Relaxed structures: HfTiC2

The amount of Mn in HfTiC2 was varied, by putting it in place of one Ti atom in cells of 32 and 16 atoms. In each cell the atoms and the lattice relaxed.

Mn substituting for Ti in HfTiC2 (P4/mmm), 12.5% Mn, spin-polarized, relaxed in PBEsol (VASP):
{"group": "I4/mmm", "cell": {"a": 8.933, "c": 8.89}, "sites": [["C", "4d", 0, 0.5, 0.25], ["C", "4e", 0, 0, 0.2484], ["C", "8f", 0.25, 0.25, 0.25], ["C", "8i", 0, 0.2474, 0], ["C", "8j", 0, 0.2503, 0.5], ["Hf", "16n", 0, 0.2494, 0.2493], ["Mn", "2a", 0, 0, 0], ["Ti", "2b", 0, 0, 0.5], ["Ti", "4c", 0, 0.5, 0], ["Ti", "8h", 0.2496, 0.2496, 0]]}

Mn substituting for Ti in HfTiC2 (P4/mmm), 25% Mn, spin-polarized, relaxed in PBEsol (VASP):
{"group": "I4/mmm", "cell": {"a": 6.303, "c": 8.862}, "sites": [["C", "4d", 0, 0.5, 0.25], ["C", "4e", 0, 0, 0.2486], ["C", "8h", 0.2475, 0.2475, 0], ["Hf", "8f", 0.25, 0.25, 0.25], ["Mn", "2a", 0, 0, 0], ["Ti", "2b", 0, 0, 0.5], ["Ti", "4c", 0, 0.5, 0]]}
